Relaxed structures: Fe3PtNi4

In Fe3PtNi4, every Ni atom was replaced by Mn, Co or Pd. Each began in the structure of Fe3PtNi4, and the atoms and the lattice relaxed within its symmetry.

Fe3PtPd4 (Pmmm), held on the lattice of Fe3PtNi4, spin-polarized, relaxed in PBEsol (VASP):
{"group": "Pmmm", "cell": {"a": 2.555, "b": 5.038, "c": 7.107}, "sites": [["Fe", "1a", 0, 0, 0], ["Fe", "1c", 0, 0, 0.5], ["Fe", "1g", 0, 0.5, 0.5], ["Pd", "4v", 0.5, 0.2465, 0.2609], ["Pt", "1e", 0, 0.5, 0]]}
